Crystal record: CdZn3SeTeS2 (Pmm2)

CdZn3SeTeS2 was built from MgZn3SeTe3 (Pmm2; itself made from ZnTe by substitution) by replacing Mg by Be, then replacing 66.7% of the Te by S in an ordered pattern, then replacing Be by Cd.

How was it computed?
The geometry is from r2SCAN (our DFT code, 500 eV cutoff) under symmetry constraints. Values from the hybrid HSE06 (our DFT code), PBEsol (our DFT code) and the machine-learned potential PET-OMat-S follow a separate relaxation.

Computing times, on virtual CPUs of a shared AMD EPYC server
Method | k-points | One run
r2SCAN (our DFT code) | 7×4×5 | 58 s on 1 CPU
PBEsol (our DFT code) | 7×4×5 | 38 s on 1 CPU
GLLB-SC (GPAW) | 7×4×5 | not given
DD-RSH-CAM (our DFT code) | 4×2×3 | 68 s on 1 CPU
HSE06 (our DFT code) | 4×2×3 | 65 s on 1 CPU
PET-OMat-S | n/a | under 1 s on 1 CPU
One run is the wall time to compute the 8-atom cell from scratch, at fixed geometry with those k-points, plus any analysis of its bands, orbitals and charges, which differs between methods. One run of DD-RSH-CAM (our DFT code) leaves out the run for its permittivity. Semilocal runs correct the energies, forces and stresses of HSE06 (our DFT code) for a coarse k-mesh, and a single run's time leaves them out.

Spin-orbit coupling is left out of the properties listed below, though the crystal holds Te. The formation energy's elemental references include the S8 molecule. The HSE06 k-mesh is coarse, which can put its gap about 0.05 eV off.

What does the calculation predict?
Property | r2SCAN | HSE06 | PBEsol | PET-OMat-S
Band gap (eV) | 1.28 | 1.74 | 0.77 | n/a
Formation energy (eV/atom) | −0.785 | −0.789 | −0.614 | −0.641
Volume per atom (Å³) | 23.87 | 24.22 | 23.35 | 24.71
Bulk modulus (GPa) | n/a | 60 | 63 | 53
Harmonic-mean electron mass (m_e) | 0.148 | 0.156 | 0.108 | n/a
Shear modulus (GPa) | n/a | 26 | 25 | 24
Debye temperature from elasticity (K) | n/a | 262 | 258 | 255
Highest TO phonon at Γ (cm⁻¹) | 306 | 304 | 304 | 289

In r2SCAN the gap is direct.

What is known of its stability?
At 0 K, r2SCAN finds no imaginary vibration at the zone centre.

Where are the atoms?
The crystal is orthorhombic (Pmm2). Its primitive cell in fractional coordinates:
a, b, c = 4.054, 8.156, 5.775 Å; α, β, γ = 90°, 90°, 90°
Cd 0.5 0.5 0.9964
Zn 0 0.2514 0.5211
Zn 0 0.7486 0.5211
Zn 0.5 0 0.9577
Se 0 0.5 0.2868
Te 0 0 0.2398
S 0.5 0.243 0.7386
S 0.5 0.757 0.7386

Cd has 2 S at 2.57 and 2 Se at 2.63 Å.